Relaxed structures: AuSn

In AuSn, one Au atom in 16 was replaced by Si or W. All runs used one cell of 32 atoms, in which the atoms and the lattice relaxed.

AuSn (P63/mmc), relaxed in HSE12s:
{"group": "P6_3/mmc", "cell": {"a": 4.361, "c": 5.581}, "sites": [["Au", "2a", 0, 0, 0], ["Sn", "2d", "1/3", "2/3", 0.75]]}

Si substituting for Au in AuSn (P63/mmc), 1 in 16, relaxed in r2SCAN:
{"group": "P-3m1", "cell": {"a": 8.753, "c": 11.086}, "sites": [["Au", "1b", 0, 0, 0.5], ["Au", "2c", 0, 0, 0.2403], ["Au", "3e", 0, 0.5, 0], ["Au", "3f", 0, 0.5, 0.5], ["Au", "6i", 0.0009, 0.5005, 0.2503], ["Si", "1a", 0, 0, 0], ["Sn", "2d", "1/3", "2/3", 0.3759], ["Sn", "2d", "1/3", "2/3", 0.8721], ["Sn", "6i", 0.165, 0.33, 0.6259], ["Sn", "6i", 0.168, 0.336, 0.1215]]}

Si substituting for Au in AuSn (P63/mmc), 1 in 16, relaxed in PBEsol:
{"group": "P-3m1", "cell": {"a": 8.715, "c": 10.975}, "sites": [["Au", "1b", 0, 0, 0.5], ["Au", "2c", 0, 0, 0.2404], ["Au", "3e", 0, 0.5, 0], ["Au", "3f", 0, 0.5, 0.5], ["Au", "6i", 0.0009, 0.5004, 0.2504], ["Si", "1a", 0, 0, 0], ["Sn", "2d", "1/3", "2/3", 0.3759], ["Sn", "2d", "1/3", "2/3", 0.8724], ["Sn", "6i", 0.165, 0.3301, 0.6261], ["Sn", "6i", 0.1682, 0.3363, 0.122]]}

Si substituting for Au in AuSn (P63/mmc), 1 in 16, relaxed in r2SCAN+D3(BJ)-ATM:
{"group": "P-3m1", "cell": {"a": 8.712, "c": 11.046}, "sites": [["Au", "1b", 0, 0, 0.5], ["Au", "2c", 0, 0, 0.2403], ["Au", "3e", 0, 0.5, 0], ["Au", "3f", 0, 0.5, 0.5], ["Au", "6i", 0.0011, 0.5005, 0.2503], ["Si", "1a", 0, 0, 0], ["Sn", "2d", "1/3", "2/3", 0.3759], ["Sn", "2d", "1/3", "2/3", 0.8719], ["Sn", "6i", 0.165, 0.33, 0.626], ["Sn", "6i", 0.168, 0.336, 0.1216]]}

Si substituting for Au in AuSn (P63/mmc), 1 in 16, relaxed in HSE06:
{"group": "P-3m1", "cell": {"a": 8.763, "c": 11.062}, "sites": [["Au", "1b", 0, 0, 0.5], ["Au", "2c", 0, 0, 0.2412], ["Au", "3e", 0, 0.5, 0], ["Au", "3f", 0, 0.5, 0.5], ["Au", "6i", 0.0013, 0.5006, 0.2503], ["Si", "1a", 0, 0, 0], ["Sn", "2d", "1/3", "2/3", 0.3759], ["Sn", "2d", "1/3", "2/3", 0.8718], ["Sn", "6i", 0.1652, 0.3304, 0.6259], ["Sn", "6i", 0.1678, 0.3356, 0.121]]}

Si substituting for Au in AuSn (P63/mmc), 1 in 16, relaxed in HSE12s:
{"group": "P-3m1", "cell": {"a": 8.756, "c": 11.073}, "sites": [["Au", "1b", 0, 0, 0.5], ["Au", "2c", 0, 0, 0.2418], ["Au", "3e", 0, 0.5, 0], ["Au", "3f", 0, 0.5, 0.5], ["Au", "6i", 0.0014, 0.5007, 0.2502], ["Si", "1a", 0, 0, 0], ["Sn", "2d", "1/3", "2/3", 0.3759], ["Sn", "2d", "1/3", "2/3", 0.8718], ["Sn", "6i", 0.1654, 0.3307, 0.6257], ["Sn", "6i", 0.1676, 0.3353, 0.1208]]}

W substituting for Au in AuSn (P63/mmc), 1 in 16, relaxed in r2SCAN:
{"group": "P-3m1", "cell": {"a": 8.672, "c": 11.224}, "sites": [["Au", "1b", 0, 0, 0.5], ["Au", "2c", 0, 0, 0.2516], ["Au", "3e", 0, 0.5, 0], ["Au", "3f", 0, 0.5, 0.5], ["Au", "6i", 0.0058, 0.5029, 0.2473], ["Sn", "2d", "1/3", "2/3", 0.3775], ["Sn", "2d", "1/3", "2/3", 0.8723], ["Sn", "6i", 0.162, 0.3239, 0.1198], ["Sn", "6i", 0.1683, 0.3367, 0.6265], ["W", "1a", 0, 0, 0]]}

W substituting for Au in AuSn (P63/mmc), 1 in 16, relaxed in PBEsol:
{"group": "P-3m1", "cell": {"a": 8.635, "c": 11.11}, "sites": [["Au", "1b", 0, 0, 0.5], ["Au", "2c", 0, 0, 0.2512], ["Au", "3e", 0, 0.5, 0], ["Au", "3f", 0, 0.5, 0.5], ["Au", "6i", 0.0061, 0.503, 0.2477], ["Sn", "2d", "1/3", "2/3", 0.3771], ["Sn", "2d", "1/3", "2/3", 0.8721], ["Sn", "6i", 0.1625, 0.325, 0.1201], ["Sn", "6i", 0.1681, 0.3362, 0.6268], ["W", "1a", 0, 0, 0]]}

W substituting for Au in AuSn (P63/mmc), 1 in 16, relaxed in r2SCAN+D3(BJ)-ATM:
{"group": "P-3m1", "cell": {"a": 8.632, "c": 11.189}, "sites": [["Au", "1b", 0, 0, 0.5], ["Au", "2c", 0, 0, 0.2515], ["Au", "3e", 0, 0.5, 0], ["Au", "3f", 0, 0.5, 0.5], ["Au", "6i", 0.0059, 0.503, 0.2475], ["Sn", "2d", "1/3", "2/3", 0.3772], ["Sn", "2d", "1/3", "2/3", 0.8722], ["Sn", "6i", 0.1622, 0.3244, 0.1201], ["Sn", "6i", 0.1682, 0.3364, 0.6264], ["W", "1a", 0, 0, 0]]}

W substituting for Au in AuSn (P63/mmc), 1 in 16, relaxed in HSE06:
{"group": "P-3m1", "cell": {"a": 8.669, "c": 11.216}, "sites": [["Au", "1b", 0, 0, 0.5], ["Au", "2c", 0, 0, 0.254], ["Au", "3e", 0, 0.5, 0], ["Au", "3f", 0, 0.5, 0.5], ["Au", "6i", 0.0079, 0.5039, 0.2467], ["Sn", "2d", "1/3", "2/3", 0.3796], ["Sn", "2d", "1/3", "2/3", 0.871], ["Sn", "6i", 0.1606, 0.3212, 0.1193], ["Sn", "6i", 0.1691, 0.3382, 0.6271], ["W", "1a", 0, 0, 0]]}

W substituting for Au in AuSn (P63/mmc), 1 in 16, relaxed in HSE12s:
{"group": "P-3m1", "cell": {"a": 8.661, "c": 11.229}, "sites": [["Au", "1b", 0, 0, 0.5], ["Au", "2c", 0, 0, 0.2544], ["Au", "3e", 0, 0.5, 0], ["Au", "3f", 0, 0.5, 0.5], ["Au", "6i", 0.0081, 0.5041, 0.2467], ["Sn", "2d", "1/3", "2/3", 0.3802], ["Sn", "2d", "1/3", "2/3", 0.8707], ["Sn", "6i", 0.1603, 0.3207, 0.1192], ["Sn", "6i", 0.1693, 0.3385, 0.627], ["W", "1a", 0, 0, 0]]}
